Trigonal Ba2CuB6O12 from first principles

This crystal was built from Ba2CoB6O12 (R-3) by replacing Co by Cu.

Method
Structure relaxed by PBEsol in the program Quantum ESPRESSO. Relaxed separately: the machine-learned potential PET-OMat-S.

Computing times, on virtual CPUs of a shared server
Method | k-points | One run
PBEsol (Quantum ESPRESSO) | 5×5×5 | 2 min on 16 CPUs
PET-OMat-S | n/a | under 1 s on 1 CPU
One run is the wall time to compute the 21-atom cell from scratch, at fixed geometry with those k-points, plus any analysis of its bands, orbitals and charges, which differs between methods.

A machine-learned potential finds that this structure, once disturbed, distorts and gains at least 13 meV per atom. The density of states is a broadened average over interpolated bands, and can be 20% or more from the value at the Fermi level itself. The orbitals' densities at the program's own Fermi level add up to more than the PBEsol density of states. Two such values in three are over 10% too low, and some by half. PBEsol often misses the gap of magnetic compounds like this one. The spins were started parallel, and another order may lie lower.

Structure
The crystal is trigonal (R-3). Its primitive cell in extended XYZ format, in Å:
21
Lattice="3.5219 2.0333 5.4912 -3.5219 2.0333 5.4912 0 -4.0667 5.4912" pbc="T T T"
B 0.988 -1.036 9.706
B 0.403 1.374 9.706
B -1.392 -0.338 9.706
B -0.988 1.036 6.768
B -0.403 -1.374 6.768
B 1.392 0.338 6.768
O 1.344 0.32 9.711
O -0.949 1.004 9.711
O -0.394 -1.324 9.711
O -1.344 -0.32 6.763
O 0.949 -1.004 6.763
O 0.394 1.324 6.763
O 1.857 -2.042 9.666
O 0.84 2.629 9.666
O -2.697 -0.587 9.666
O -1.857 2.042 6.807
O -0.84 -2.629 6.807
O 2.697 0.587 6.807
Cu 0 0 0
Ba 0 0 3.458
Ba 0 0 13.016

Properties
Method | Formation energy (eV/atom) | Spin moment per atom (μB) | Volume per atom (Å³) | Density of states within 0.4 eV of E_F (states/eV per atom)
PBEsol | −2.453 | 0.05 | 11.24 | 0.14
PET-OMat-S | n/a | n/a | 11.92 | n/a

It has no band gap in PBEsol, and the states at the Fermi level are mainly Cu d and O p.

Stability
At 0 K, PET-OMat-S finds it unstable, with imaginary vibration at the zone centre (down to 125i cm⁻¹).